Relaxed structures: GeSiO4

In GeSiO4, a fraction x of the Ge atoms was replaced by Ti. Every composition used one cell of 12 atoms with 2 of these sites, and the atoms and the lattice relaxed.

GeSiO4 (Cmmm), relaxed in r2SCAN+D3(BJ):
{"group": "Cmmm", "cell": {"a": 6.028, "b": 6.092, "c": 2.766}, "sites": [["Ge", "2c", 0, 0.5, 0.5], ["O", "4g", 0.2033, 0.5, 0], ["O", "4j", 0, 0.1865, 0.5], ["Si", "2a", 0, 0, 0]]}

TiGeSi2O8 (Immm), relaxed in PBEsol:
{"group": "Immm", "cell": {"a": 5.59, "b": 6.138, "c": 6.205}, "sites": [["Ge", "2d", 0, 0.5, 0], ["O", "4i", 0, 0, 0.1844], ["O", "4j", 0, 0.5, 0.3149], ["O", "8n", 0.2455, 0.2927, 0], ["Si", "4e", 0.2466, 0, 0], ["Ti", "2c", 0, 0, 0.5]]}

TiGeSi2O8 (Immm), relaxed in r2SCAN+D3(BJ):
{"group": "Immm", "cell": {"a": 5.573, "b": 6.102, "c": 6.176}, "sites": [["Ge", "2d", 0, 0.5, 0], ["O", "4i", 0, 0, 0.1843], ["O", "4j", 0, 0.5, 0.3144], ["O", "8n", 0.2441, 0.2924, 0], ["Si", "4e", 0.2469, 0, 0], ["Ti", "2c", 0, 0, 0.5]]}

TiSiO4 (Cmmm), relaxed in r2SCAN+D3(BJ):
{"group": "Cmmm", "cell": {"a": 6.203, "b": 6.27, "c": 2.783}, "sites": [["O", "4g", 0.2109, 0.5, 0], ["O", "4j", 0, 0.183, 0.5], ["Si", "2a", 0, 0, 0], ["Ti", "2c", 0, 0.5, 0.5]]}
